Relaxed structures: Cs2O

Films of Cs2O with (11-20) faces were cut to different thicknesses. Each has the bulk's composition, and bare surfaces. The in-plane lattice was held at the bulk's, and all atoms relaxed.

Cs2O (R-3m), relaxed in BLYP (SIESTA) (doubtful: it relaxed to a cell whose proportions differ from the given one's by over 8%):
{"group": "R-3m", "cell": {"a": 4.33, "c": 23.069}, "sites": [["Cs", "6c", 0, 0, 0.2666], ["O", "3a", 0, 0, 0]]}

The (11-20) surface of Cs2O (R-3m), 6.2 Å film, relaxed in BLYP (SIESTA):
9
Lattice="8.0824 0.1534 0 -2.4545 7.0872 0 0 0 17.1252" pbc="T T F"
Cs 0.683 1.903 6.29
Cs 4.945 5.338 6.29
O -1.227 3.544 6.756
O 0 0 8.563
Cs 5.674 1.871 8.563
Cs -0.046 5.369 8.563
O -1.227 3.544 10.37
Cs 0.683 1.903 10.835
Cs 4.945 5.338 10.835

The (11-20) surface of Cs2O (R-3m), 10.3 Å film, relaxed in BLYP (SIESTA):
15
Lattice="8.0824 0.1534 0 -2.4545 7.0872 0 0 0 21.2504" pbc="T T F"
Cs 0.68 1.898 6.128
Cs 4.948 5.342 6.128
O -1.227 3.544 6.756
O 0 0 8.237
Cs 5.722 1.912 8.514
Cs -0.094 5.328 8.514
Cs 0.949 1.734 10.625
O -1.227 3.544 10.625
Cs 4.679 5.506 10.625
Cs 5.722 1.912 12.736
Cs -0.094 5.328 12.736
O 0 0 13.013
O -1.227 3.544 14.494
Cs 0.68 1.898 15.122
Cs 4.948 5.342 15.122

The (11-20) surface of Cs2O (R-3m), 14.4 Å film, relaxed in r2SCAN (VASP):
21
Lattice="7.1501 -0.0932 0 -2.3837 6.883 0 0 0 25.3756" pbc="T T F"
Cs 0.757 1.796 6.216
Cs 4.01 4.994 6.216
O -1.192 3.441 6.739
O 0 0 8.286
Cs 4.865 1.633 8.557
Cs -0.099 5.157 8.557
Cs 0.985 1.648 10.542
Cs 3.781 5.142 10.542
O -1.192 3.441 10.643
O 0 0 12.688
Cs 4.902 1.699 12.688
Cs -0.135 5.091 12.688
O -1.192 3.441 14.733
Cs 0.985 1.648 14.833
Cs 3.781 5.142 14.833
Cs 4.865 1.633 16.818
Cs -0.099 5.157 16.818
O 0 0 17.089
O -1.192 3.441 18.637
Cs 0.757 1.796 19.159
Cs 4.01 4.994 19.159

The (11-20) surface of Cs2O (R-3m), 14.4 Å film, relaxed in PBEsol (VASP):
21
Lattice="7.2827 0.0019 0 -2.3382 6.7513 0 0 0 25.3756" pbc="T T F"
Cs 0.742 1.763 6.315
Cs 4.202 4.99 6.315
O -1.169 3.376 6.885
O 0 0 8.354
Cs 5.015 1.674 8.646
Cs -0.071 5.079 8.646
Cs 0.99 1.627 10.578
Cs 3.955 5.126 10.578
O -1.169 3.376 10.688
O 0 0 12.688
Cs 5.052 1.745 12.688
Cs -0.108 5.008 12.688
O -1.169 3.376 14.688
Cs 0.99 1.627 14.797
Cs 3.955 5.126 14.797
Cs 5.015 1.674 16.73
Cs -0.071 5.079 16.73
O 0 0 17.022
O -1.169 3.376 18.49
Cs 0.742 1.763 19.061
Cs 4.202 4.99 19.061

The (11-20) surface of Cs2O (R-3m), 14.4 Å film, relaxed in BLYP (SIESTA):
21
Lattice="8.0824 0.1534 0 -2.4545 7.0872 0 0 0 25.3756" pbc="T T F"
Cs 0.671 1.902 6.02
Cs 4.957 5.339 6.02
O -1.227 3.544 6.707
O 0 0 8.092
Cs 5.728 1.911 8.449
Cs -0.1 5.33 8.449
Cs 0.988 1.714 10.48
Cs 4.64 5.527 10.48
O -1.227 3.544 10.611
O 0 0 12.688
Cs 5.782 1.996 12.688
Cs -0.154 5.244 12.688
O -1.227 3.544 14.765
Cs 0.988 1.714 14.896
Cs 4.64 5.527 14.896
Cs 5.728 1.911 16.927
Cs -0.1 5.33 16.927
O 0 0 17.283
O -1.227 3.544 18.668
Cs 0.671 1.902 19.355
Cs 4.957 5.339 19.355

The (11-20) surface of Cs2O (R-3m), 18.6 Å film, relaxed in r2SCAN (VASP):
27
Lattice="7.1501 -0.0932 0 -2.3837 6.883 0 0 0 29.5008" pbc="T T F"
Cs 0.756 1.798 6.187
Cs 4.011 4.992 6.187
O -1.192 3.441 6.724
O 0 0 8.247
Cs 4.867 1.63 8.538
Cs -0.1 5.159 8.538
Cs 0.991 1.652 10.498
Cs 3.776 5.137 10.498
O -1.192 3.441 10.632
O 0 0 12.611
Cs 4.909 1.7 12.67
Cs -0.143 5.09 12.67
Cs 1.019 1.638 14.75
O -1.192 3.441 14.75
Cs 3.748 5.151 14.75
Cs 4.909 1.7 16.831
Cs -0.143 5.09 16.831
O 0 0 16.89
O -1.192 3.441 18.869
Cs 0.991 1.652 19.003
Cs 3.776 5.137 19.003
Cs 4.867 1.63 20.963
Cs -0.1 5.159 20.963
O 0 0 21.254
O -1.192 3.441 22.777
Cs 0.756 1.798 23.314
Cs 4.011 4.992 23.314

The (11-20) surface of Cs2O (R-3m), 18.6 Å film, relaxed in PBEsol (VASP):
27
Lattice="7.2827 0.0019 0 -2.3382 6.7513 0 0 0 29.5008" pbc="T T F"
Cs 0.74 1.765 6.311
Cs 4.204 4.988 6.311
O -1.169 3.376 6.9
O 0 0 8.339
Cs 5.018 1.672 8.657
Cs -0.073 5.081 8.657
Cs 0.994 1.632 10.563
Cs 3.95 5.121 10.563
O -1.169 3.376 10.709
O 0 0 12.641
Cs 5.06 1.749 12.708
Cs -0.116 5.005 12.708
Cs 1.023 1.615 14.75
O -1.169 3.376 14.75
Cs 3.921 5.138 14.75
Cs 5.06 1.749 16.793
Cs -0.116 5.005 16.793
O 0 0 16.86
O -1.169 3.376 18.791
Cs 0.994 1.632 18.937
Cs 3.95 5.121 18.937
Cs 5.018 1.672 20.844
Cs -0.073 5.081 20.844
O 0 0 21.162
O -1.169 3.376 22.601
Cs 0.74 1.765 23.189
Cs 4.204 4.988 23.189

The (11-20) surface of Cs2O (R-3m), 18.6 Å film, relaxed in BLYP (SIESTA):
27
Lattice="8.0824 0.1534 0 -2.4545 7.0872 0 0 0 29.5008" pbc="T T F"
Cs 0.663 1.902 5.919
Cs 4.965 5.339 5.919
O -1.227 3.544 6.629
O 0 0 7.981
Cs 5.73 1.908 8.364
Cs -0.102 5.333 8.364
Cs 0.992 1.716 10.37
Cs 4.636 5.524 10.37
O -1.227 3.544 10.543
O 0 0 12.536
Cs 5.791 2.002 12.614
Cs -0.163 5.239 12.614
Cs 1.031 1.686 14.75
O -1.227 3.544 14.75
Cs 4.596 5.554 14.75
Cs 5.791 2.002 16.887
Cs -0.163 5.239 16.887
O 0 0 16.965
O -1.227 3.544 18.958
Cs 0.992 1.716 19.131
Cs 4.636 5.524 19.131
Cs 5.73 1.908 21.137
Cs -0.102 5.333 21.137
O 0 0 21.52
O -1.227 3.544 22.872
Cs 0.663 1.902 23.582
Cs 4.965 5.339 23.582
